Bi5Se8 (F-43m)

The starting structure is a calculated one from the Alexandria database (agm005538668).

r2SCAN: meta-GGA DFT (our DFT code), gave the structure
HSE06: hybrid DFT (our DFT code), at the r2SCAN geometry
PBEsol: plane-wave DFT (our DFT code), relaxed for itself
PET-OMat-S: machine-learned potential, relaxed for itself

Computing times, on virtual CPUs of a shared AMD EPYC server
Method | k-points | One run
r2SCAN (our DFT code) | 5×5×5 | 94 s on 1 CPU
r2SCAN (VASP) | 5×5×5 | not given
PBEsol (our DFT code) | 5×5×5 | 58 s on 1 CPU
r2SCAN+D4+SOC (our DFT code) | 5×5×5 | 73 s on 4 CPUs
OFR2 (VASP) | 5×5×5 | not given
HSE06 (our DFT code) | 5×5×5 | 82 s on 12 CPUs
HISS (our DFT code) | 5×5×5 | 90 s on 12 CPUs
PET-OMat-S | n/a | under 1 s on 1 CPU
One run is the wall time to compute the 13-atom cell from scratch, at fixed geometry with those k-points, plus any analysis of its bands, orbitals and charges, which differs between methods.

HSE06 tends to make a metal's bands too wide and its moments too large, so a GGA is often nearer to measurement. The density of states is a broadened average over interpolated bands, and can be 20% or more from the value at the Fermi level itself.

Property | r2SCAN | HSE06 | PBEsol | PET-OMat-S
Formation energy (eV/atom) | −0.321 | n/a | −0.251 | −0.293
Volume per atom (Å³) | 33.83 | n/a | 32.79 | 34.85
Bulk modulus (GPa) | n/a | n/a | 29 | 26
Density of states within 0.4 eV of E_F (states/eV per atom) | 0.35 | 0.25 | 0.42 | n/a
Shear modulus (GPa) | n/a | n/a | 4 | 5
Debye temperature from elasticity (K) | n/a | n/a | 87 | 93

It has no band gap in r2SCAN, and the states at the Fermi level are mainly Se p. It has none in HSE06 or HISS either.

At 0 K, PBEsol finds no imaginary vibration at the zone centre.

The crystal is cubic (F-43m). Its primitive cell in fractional coordinates:
a, b, c = 8.536, 8.536, 8.536 Å; α, β, γ = 60°, 60°, 60°
Se 0.8696 0.3911 0.8696
Se 0.8696 0.8696 0.3911
Se 0.8696 0.8696 0.8696
Se 0.3911 0.8696 0.8696
Se 0.3804 0.8587 0.3804
Se 0.3804 0.3804 0.8587
Se 0.3804 0.3804 0.3804
Se 0.8587 0.3804 0.3804
Bi 0 0 0
Bi 0.6162 0.1515 0.6162
Bi 0.6162 0.6162 0.1515
Bi 0.6162 0.6162 0.6162
Bi 0.1515 0.6162 0.6162